Relaxed structures: Al5PAs4

One point defect at a time was put into Al5PAs4: As-on-Al antisite (site 1 of 5); As vacancy (site 1 of 4). The perfect cell has 40 atoms. Its lattice was held, and the atoms relaxed.

A neutral As-on-Al antisite (site 1 of 5) in Al5PAs4 (R3m), 40-atom cell, relaxed in PBEsol (GPAW):
{"group": "R3m", "cell": {"a": 7.979, "c": 48.868}, "sites": [["Al", "3a", 0, 0, 0.1981], ["Al", "3a", 0, 0, 0.4015], ["Al", "3a", 0, 0, 0.5999], ["Al", "3a", 0, 0, 0.7994], ["Al", "9b", 0.0011, 0.5006, 0.1992], ["Al", "9b", 0.0027, 0.5013, 0.4023], ["Al", "9b", 0.167, 0.3339, 0.1316], ["Al", "9b", 0.1678, 0.3356, 0.9325], ["Al", "9b", 0.168, 0.3361, 0.3345], ["As", "3a", 0, 0, 0.0006], ["As", "3a", 0, 0, 0.054], ["As", "3a", 0, 0, 0.2481], ["As", "3a", 0, 0, 0.6503], ["As", "3a", 0, 0, 0.8495], ["As", "9b", 0.0006, 0.5003, 0.2495], ["As", "9b", 0.1669, 0.3339, 0.3846], ["As", "9b", 0.1674, 0.3348, 0.1819], ["As", "9b", 0.1744, 0.3488, 0.9826], ["P", "3a", 0, 0, 0.4499], ["P", "9b", 0.002, 0.501, 0.4508]]}

A neutral As vacancy (site 1 of 4) in Al5PAs4 (R3m), 40-atom cell, spin-polarized, relaxed in PBEsol (GPAW):
{"group": "R3m", "cell": {"a": 7.979, "c": 48.868}, "sites": [["Al", "3a", 0, 0, 0.0006], ["Al", "3a", 0, 0, 0.1991], ["Al", "3a", 0, 0, 0.3984], ["Al", "3a", 0, 0, 0.6109], ["Al", "3a", 0, 0, 0.8002], ["Al", "9b", 0.0022, 0.5011, 0.4012], ["Al", "9b", 0.0032, 0.5016, 0.5995], ["Al", "9b", 0.0065, 0.5033, 0.2009], ["Al", "9b", 0.1677, 0.3355, 0.1313], ["Al", "9b", 0.1748, 0.3496, 0.3311], ["As", "3a", 0, 0, 0.0512], ["As", "3a", 0, 0, 0.2495], ["As", "3a", 0, 0, 0.8516], ["As", "9b", 0.0009, 0.5004, 0.6498], ["As", "9b", 0.015, 0.5075, 0.2519], ["As", "9b", 0.1674, 0.3348, 0.182], ["As", "9b", 0.1697, 0.3394, 0.3821], ["P", "3a", 0, 0, 0.448], ["P", "9b", 0.0024, 0.5012, 0.4502]]}
